Crystal record: KCdCrBr6 (P312)

This crystal was derived from TlCdCrCl6 (P312) by replacing Cl by Br, then replacing Tl by K.

Method
PBEsol: plane-wave DFT (VASP), gave the structure
HSE06: hybrid DFT (VASP), at the PBEsol geometry
r2SCAN+SOC: meta-GGA DFT (VASP), at the PBEsol geometry

Computing times, on virtual CPUs of a shared Intel Xeon server
Method | k-points | One run
PBEsol (VASP) | 4×4×4 | not given
r2SCAN+SOC (VASP) | 4×4×4 | not given
CAM-B3LYP (VASP) | 2×2×2 | not given
HSE06 (VASP) | 2×2×2 | not given
PBEsol+DMFT (w2dynamics) | 6×6×6 | 12 min on 8 CPUs
One run is the wall time to compute the 9-atom cell from scratch, at fixed geometry with those k-points, plus any analysis of its bands, orbitals and charges, which differs between methods. DMFT's k-points and times are for primitive cells, which can have fewer atoms, and one run covers its bands and all the iterations of its loop.

The formation energy's elemental references include the Br2 molecule. The spins were started parallel, and another order may lie lower.

Structure
data_KCdCrBr6
_symmetry_space_group_name_H-M 'P312'
_symmetry_Int_Tables_number 149
_cell_length_a 6.828
_cell_length_b 6.828
_cell_length_c 7.151
_cell_angle_alpha 90
_cell_angle_beta 90
_cell_angle_gamma 120
loop_
_atom_site_label
_atom_site_fract_x
_atom_site_fract_y
_atom_site_fract_z
Br1 0.382 0.0294 0.2944
Cr1 0.6667 0.3333 0.5
Cd1 0.3333 0.6667 0.5
K1 0 0 0

Properties
Method | Band gap (eV) | Formation energy (eV/atom) | Spin moment per atom (μB) | Volume per atom (Å³)
PBEsol | 1.61 | −1.137 | 0.33 | 32.08
HSE06 | 3.32 | n/a | 0.33 | n/a
r2SCAN+SOC | 2.26 | n/a | 0.33 | n/a

In PBEsol the valence edge is mainly Cr d and Br p; the conduction edge is mainly Cr d and Br p. CAM-B3LYP typically makes a semiconductor's gap 2.5 eV too wide. The hybrid CAM-B3LYP in the program VASP disagrees on the band gap, giving 6.22 eV. Dynamical mean-field theory (PBEsol+DMFT in w2dynamics; U = 5.7 eV and J = 0.7 eV on Cr d; a static U of 3 eV on Br p) describes the paramagnet at 600 K. Such results depend on U and J, and a gap is typically 0.6 eV off. The paramagnet is an insulator, whose states are 75% Cr d just below the gap and 60% just above. It has a gap of about 1.5 eV and unscreened d moments of up to 3.1 μB.